Relaxed structures: Hf2TiO6

In Hf2TiO6, every O atom was replaced by S or Se. Each began in the structure of Hf2TiO6, and the atoms and the lattice relaxed within its symmetry.

Hf2TiS6 (Immm), spin-polarized, unstable to distortion according to a learned potential, relaxed in PBE (VASP):
{"group": "Immm", "cell": {"a": 4.59, "b": 6.188, "c": 12.228}, "sites": [["Hf", "4i", 0, 0, 0.1651], ["S", "4g", 0, 0.2691, 0], ["S", "8l", 0, 0.2613, 0.3371], ["Ti", "2c", 0, 0, 0.5]]}
